LuYSc2O6 (Imm2)

LuYSc2O6 was derived from LaYAl2O6 (Imm2; itself made from LaAlO3 by substitution) by replacing La by Lu, then replacing Al by Sc.

Method
The geometry is from r2SCAN (500 eV cutoff) under symmetry constraints. Single-point runs followed with the hybrid B3LYP+D3(BJ)-ATM. Values from PBEsol follow a separate relaxation.

Computing times, on virtual CPUs of a shared Intel Xeon (Granite Rapids) server
Method | k-points | One run
r2SCAN | 7×7×7 | 2 min on 2 CPUs
PBEsol | 7×7×7 | 2.2 min on 1 CPU
B3LYP+D3(BJ)-ATM | 4×4×4 | 91 s on 4 CPUs
One run is the wall time to compute the 10-atom cell from scratch, at fixed geometry with those k-points, plus any analysis of its bands, orbitals and charges, which differs between methods.

A machine-learned potential finds that this structure, once disturbed, distorts and gains at least 8 meV per atom.

Properties
Property | r2SCAN | B3LYP+D3(BJ)-ATM | PBEsol
Band gap (eV) | 4.02 | 5.39 | 3.39
Formation energy (eV/atom) | −3.775 | n/a | −3.543
Volume per atom (Å³) | 12.39 | n/a | 12.21
Harmonic-mean electron mass (m_e) | 0.631 | n/a | 0.580
Harmonic-mean hole mass (m_e) | 1.15 | n/a | 1.07
Long-wavelength refractive index | 2.08 | n/a | 2.18

In r2SCAN the gap is direct; the valence edge is mainly O p.

Stability
At 0 K, r2SCAN finds it unstable, with imaginary vibration at the zone centre (down to 103i cm⁻¹).

Structure
The crystal is orthorhombic (Imm2). Its primitive cell in POSCAR format:
LuYSc2O6
1.0
-2.7992 4.0516 2.7307
2.7992 -4.0516 2.7307
2.7992 4.0516 -2.7307
O Sc Y Lu
6 2 1 1
Direct
0.576 0.4922 0.5766
0.576 0.9994 0.0838
0.9156 0.4922 0.9162
0.9156 0.9994 0.4234
0.1456 0.6456 0.5
0.3641 0.3641 0
0.2506 0.5002 0.7505
0.7497 0.5002 0.2495
0.9652 0.9652 0
0.5416 0.0416 0.5